Tetragonal Li3AuI4 from first principles

Li3AuI4 was derived from Ag3AuCl4 (I4/mmm; itself made from AgCl by substitution) by replacing Ag by Li, then replacing Cl by I.

How was it computed?
We optimised the atoms and lattice with plane-wave PBE in VASP, keeping the symmetry. For comparison we relaxed it with the machine-learned potential PET-MAD-S 1.6.

Computing times, on virtual CPUs of a shared server
Method | k-points | One run
PBE (VASP) | 9×9×9 | not given
r2SCAN (GPAW) | 9×9×9 | 6.2 min on 8 CPUs
PET-MAD-S 1.6 | n/a | under 1 s on 1 CPU
One run is the wall time to compute the 8-atom cell from scratch, at fixed geometry with those k-points, plus any analysis of its bands, orbitals and charges, which differs between methods.

A machine-learned potential finds that this structure, once disturbed, distorts and gains at least 61 meV per atom. The density of states is a broadened average over interpolated bands, and can be 20% or more from the value at the Fermi level itself. The formation energy's elemental references include the I2 molecule.

Where are the atoms?
The crystal is tetragonal, I4/mmm (No. 139), with a = 5.855 Å, c = 13.080 Å. Its sites are I 4e (0, 0, 0.2684), 4c (0, 1/2, 0); Li 4d (0, 1/2, 1/4), 2b (0, 0, 1/2); Au 2a (0, 0, 0).

What is known of its stability?
At 0 K, local-orbital PBE in the program SIESTA finds no imaginary vibration at the zone centre, though PET-MAD-S 1.6 finds it unstable, with imaginary vibration at the zone centre (down to 40i cm⁻¹).

What does the calculation predict?
Property | PBE | PET-MAD-S 1.6
Formation energy (eV/atom) | −0.940 | −1.103
Volume per atom (Å³) | 28.03 | 27.49
Bulk modulus (GPa) | n/a | 26
Density of states at E_F (states/eV per atom) | 0.09 | n/a
Shear modulus (GPa) | n/a | 12
Debye temperature from elasticity (K) | n/a | 164
Highest phonon at Γ (cm⁻¹) | n/a | 203

It has no band gap in PBE, and the states at the Fermi level are mainly I p, Au d and Au s.